YFe2P2 (I4/mmm)

YFe2P2 was derived from DyRu2P2 (I4/mmm) by replacing Dy by Y, then replacing Ru by Fe.

The geometry is from r2SCAN (our DFT code, 500 eV cutoff) under symmetry constraints. Values from the hybrid HSE06 (our DFT code), PBEsol (our DFT code) and the machine-learned potential PET-OMat-S follow a separate relaxation.

Computing times, on virtual CPUs of a shared Intel Xeon server
Method | k-points | One run
r2SCAN (our DFT code) | 11×11×11 | 83 s on 1 CPU
PBEsol (our DFT code) | 11×11×11 | 36 s on 1 CPU
r2SCAN+rVV10 (our DFT code) | 11×11×11 | 60 s on 1 CPU
HSE06 (our DFT code) | 9×9×9 | 59 s on 4 CPUs
HSE12s (our DFT code) | 9×9×9 | 62 s on 4 CPUs
RPA@PBEsol (VASP) | n/a | not given
PET-OMat-S | n/a | under 1 s on 1 CPU
PBEsol+DMFT (w2dynamics) | 12×12×12 | not given
One run is the wall time to compute the 5-atom cell from scratch, at fixed geometry with those k-points, plus any analysis of its bands, orbitals and charges, which differs between methods. The RPA's time for a cell covers about twenty starts of its program, on the primitive cell and several k-meshes, which count as one run. DMFT's k-points and times are for primitive cells, which can have fewer atoms, and one run covers its bands and all the iterations of its loop.

The properties listed below are for a state with no moment on Fe. The formation energy's elemental references include orthorhombic P. HSE06 tends to make a metal's bands too wide and its moments too large, so a GGA is often nearer to measurement. The density of states is a broadened average over interpolated bands, and can be 20% or more from the value at the Fermi level itself.

{"space_group": "I4/mmm (No. 139)", "abc_angstrom": [3.796, 3.796, 9.525], "angles": [90, 90, 90], "sites": [["P", "4e", 0, 0, 0.3645], ["Fe", "4d", 0, 0.5, 0.25], ["Y", "2a", 0, 0, 0]]}

Formation energy (eV/atom): r2SCAN gives −0.897, HSE06 gives −0.632, PBEsol gives −1.151, PET-OMat-S gives −1.028
Volume per atom (Å³): r2SCAN gives 13.73, HSE06 gives 13.39, PBEsol gives 13.42, PET-OMat-S gives 13.90
Bulk modulus (GPa): PBEsol gives 170, PET-OMat-S gives 145
Density of states at E_F (states/eV per atom): r2SCAN gives 0.36, HSE06 gives 0.24, PBEsol gives 0.44
Shear modulus (GPa): PBEsol gives 125, PET-OMat-S gives 108
Debye temperature from elasticity (K): PBEsol gives 607, PET-OMat-S gives 568
Highest phonon at Γ (cm⁻¹): r2SCAN gives 422, HSE06 gives 429, PBEsol gives 428, PET-OMat-S gives 410

It has no band gap in r2SCAN, and the states at the Fermi level are mainly Fe d. It has none in HSE06 or HSE12s either. Dynamical mean-field theory (PBEsol+DMFT in w2dynamics; U = 6.6 eV and J = 0.82 eV on Fe d; a static U of 2 eV on P p) describes the paramagnet at 600 K. Such results depend on U and J, and some true Mott insulators stay metals. The paramagnet is a Fermi liquid. It has a mass enhancement of 1.2 and no large unscreened d moment.

At 0 K, r2SCAN finds no imaginary vibration at the zone centre. The RPA's numerical error is about 5 meV per atom in a crystal with a clear gap and 15 in one without (40 in a magnetic metal), or at times three times that, so it doesn't resolve smaller differences. Its formation energies count from magnetic elements whose own energies can be 0.1 to 0.2 eV per atom off. In RPA@PBEsol (VASP), at the r2SCAN geometry and so with some strain energy, this crystal's formation energy from the elements is −0.958 eV/atom.